Relaxed structures: NbSTe

Sheets with different numbers of (0001) layers were taken from layered NbSTe, stacked as in the bulk. Indices refer to the conventional cell of the ordered crystal (R3m). Each sheet stands free in vacuum, and its atoms and in-plane lattice relaxed.

NbSTe (R3m), relaxed in PBE+D3(BJ) (GPAW):
{"group": "R3m", "cell": {"a": 3.458, "c": 18.745}, "sites": [["Nb", "3a", 0, 0, 0.9912], ["S", "3a", 0, 0, 0.2484], ["Te", "3a", 0, 0, 0.4291]]}

A sheet of NbSTe (R3m), 2 layers, relaxed in PBE+D3(BJ) (GPAW):
6
Lattice="3.4666 0 0 -1.7333 3.0022 0 0 0 22.6574" pbc="T T F"
S 0 2.001 6.497
Nb 0 0 7.92
Te 0 2.001 9.886
S 0 0 12.774
Nb 1.733 1.001 14.2
Te 0 0 16.157

A sheet of NbSTe (R3m), 3 layers, relaxed in PBE+D3(BJ) (GPAW):
9
Lattice="3.4633 0 0 -1.7316 2.9993 0 0 0 28.922" pbc="T T F"
S 0 2 6.496
Nb 0 0 7.92
Te 0 2 9.887
S 0 0 12.767
Nb 1.732 1 14.193
Te 0 0 16.153
S 1.732 1 19.037
Nb 0 2 20.465
Te 1.732 1 22.424
